Relaxed structures: Hf3CN2

The C and N atoms of Hf3CN2 were arranged in different patterns on the sites that they share. All patterns used one cell of 12 atoms with 6 of these sites, and the atoms and the lattice relaxed.

Hf3CN2 (C2/m), C2/m order with 44% unlike pairs, relaxed in r2SCAN (VASP):
{"group": "C2/m", "cell": {"a": 10.687, "b": 3.222, "c": 9.106, "beta": 115.3}, "sites": [["C", "4i", 0.1647, 0, 0.3308], ["Hf", "4i", 0.0014, 0.5, 0.2529], ["Hf", "4i", 0.1659, 0, 0.0863], ["Hf", "4i", 0.1696, 0, 0.5827], ["N", "2b", 0, 0.5, 0], ["N", "2d", 0, 0.5, 0.5], ["N", "4i", 0.1692, 0, 0.8372]]}

Hf3CN2 (C2/m), C2/m order with 44% unlike pairs, relaxed in PBE (VASP):
{"group": "C2/m", "cell": {"a": 10.732, "b": 3.237, "c": 9.146, "beta": 115.29}, "sites": [["C", "4i", 0.1649, 0, 0.3311], ["Hf", "4i", 0.0012, 0.5, 0.2525], ["Hf", "4i", 0.1659, 0, 0.086], ["Hf", "4i", 0.1694, 0, 0.5828], ["N", "2b", 0, 0.5, 0], ["N", "2d", 0, 0.5, 0.5], ["N", "4i", 0.1691, 0, 0.8367]]}

Hf3CN2 (C2/m), relaxed in r2SCAN (VASP):
{"group": "C2/m", "cell": {"a": 10.689, "b": 3.223, "c": 4.543, "beta": 115.14}, "sites": [["C", "2b", 0, 0.5, 0], ["Hf", "2d", 0, 0.5, 0.5], ["Hf", "4i", 0.1635, 0, 0.1635], ["N", "4i", 0.166, 0, 0.666]]}

Hf3CN2 (C2/m), relaxed in PBE (VASP):
{"group": "C2/m", "cell": {"a": 10.735, "b": 3.238, "c": 4.563, "beta": 115.15}, "sites": [["C", "2b", 0, 0.5, 0], ["Hf", "2d", 0, 0.5, 0.5], ["Hf", "4i", 0.1638, 0, 0.1638], ["N", "4i", 0.166, 0, 0.666]]}

Hf3CN2 (C2/m), C2/m order with 39% unlike pairs, relaxed in r2SCAN (VASP):
{"group": "C2/m", "cell": {"a": 10.679, "b": 3.223, "c": 9.115, "beta": 115.33}, "sites": [["C", "4i", 0.1685, 0, 0.5859], ["Hf", "2b", 0, 0.5, 0], ["Hf", "2d", 0, 0.5, 0.5], ["Hf", "4i", 0.1677, 0, 0.3375], ["Hf", "4i", 0.1698, 0, 0.8301], ["N", "4i", 0.0043, 0.5, 0.7567], ["N", "4i", 0.1651, 0, 0.0803]]}

Hf3CN2 (C2/m), C2/m order with 39% unlike pairs, relaxed in PBE (VASP):
{"group": "C2/m", "cell": {"a": 10.727, "b": 3.237, "c": 9.154, "beta": 115.33}, "sites": [["C", "4i", 0.1684, 0.5, 0.0857], ["Hf", "2a", 0, 0, 0], ["Hf", "2c", 0, 0, 0.5], ["Hf", "4i", 0.1676, 0.5, 0.8371], ["Hf", "4i", 0.1695, 0.5, 0.3305], ["N", "4i", 0.004, 0, 0.2559], ["N", "4i", 0.1652, 0.5, 0.5807]]}
